Relaxed structures: Cd2SnGeO6

In Cd2SnGeO6, one Ge atom in 4 was replaced by Al, In or Sb. All runs used one cell of 40 atoms, in which the atoms and the lattice relaxed.

Al substituting for Ge in Cd2SnGeO6 (R3), 1 in 4, spin-polarized, relaxed in PBEsol (VASP):
{"group": "R3", "cell": {"a": 10.821, "c": 13.493}, "sites": [["Al", "3a", 0, 0, 0.9987], ["Cd", "3a", 0, 0, 0.2287], ["Cd", "3a", 0, 0, 0.7388], ["Cd", "9b", 0.0043, 0.5007, 0.7346], ["Cd", "9b", 0.1673, 0.8308, 0.5704], ["Ge", "9b", 0.0006, 0.5003, 0.0003], ["O", "9b", 0.005, 0.3018, 0.259], ["O", "9b", 0.0058, 0.8029, 0.2582], ["O", "9b", 0.0365, 0.8718, 0.9239], ["O", "9b", 0.0381, 0.1787, 0.4209], ["O", "9b", 0.0387, 0.6796, 0.4195], ["O", "9b", 0.1394, 0.4595, 0.4203], ["O", "9b", 0.1577, 0.0333, 0.0856], ["O", "9b", 0.1702, 0.1353, 0.5931], ["Sn", "3a", 0, 0, 0.4996], ["Sn", "9b", 0.0002, 0.5005, 0.4992]]}

In substituting for Ge in Cd2SnGeO6 (R3), 1 in 4, relaxed in PBEsol (VASP):
{"group": "R3", "cell": {"a": 10.918, "c": 13.764}, "sites": [["Cd", "3a", 0, 0, 0.2288], ["Cd", "3a", 0, 0, 0.7286], ["Cd", "9b", 0.005, 0.5022, 0.2303], ["Cd", "9b", 0.1676, 0.8304, 0.0622], ["Ge", "9b", 0.1663, 0.3337, 0.3328], ["In", "3a", 0, 0, 0.9967], ["O", "9b", 0.0013, 0.3026, 0.2655], ["O", "9b", 0.0091, 0.8059, 0.2588], ["O", "9b", 0.034, 0.8511, 0.9239], ["O", "9b", 0.0388, 0.6781, 0.4165], ["O", "9b", 0.0414, 0.1798, 0.4227], ["O", "9b", 0.1436, 0.4607, 0.4235], ["O", "9b", 0.1622, 0.0233, 0.0961], ["O", "9b", 0.1691, 0.1307, 0.5925], ["Sn", "3a", 0, 0, 0.498], ["Sn", "9b", 0.0002, 0.5005, 0.498]]}

Sb substituting for Ge in Cd2SnGeO6 (R3), 1 in 4, relaxed in PBEsol (VASP):
{"group": "R3", "cell": {"a": 10.93, "c": 13.674}, "sites": [["Cd", "3a", 0, 0, 0.2465], ["Cd", "3a", 0, 0, 0.7303], ["Cd", "9b", 0.0057, 0.5015, 0.2297], ["Cd", "9b", 0.1688, 0.827, 0.0675], ["Ge", "9b", 0.167, 0.3345, 0.3321], ["O", "9b", 0.0012, 0.3009, 0.2614], ["O", "9b", 0.0045, 0.8017, 0.2584], ["O", "9b", 0.0289, 0.861, 0.9249], ["O", "9b", 0.0395, 0.6773, 0.4189], ["O", "9b", 0.0424, 0.1783, 0.4194], ["O", "9b", 0.141, 0.4609, 0.4216], ["O", "9b", 0.1559, 0.0203, 0.091], ["O", "9b", 0.1709, 0.1327, 0.591], ["Sb", "3a", 0, 0, 0.0018], ["Sn", "3a", 0, 0, 0.499], ["Sn", "9b", 0.1666, 0.3335, 0.8318]]}
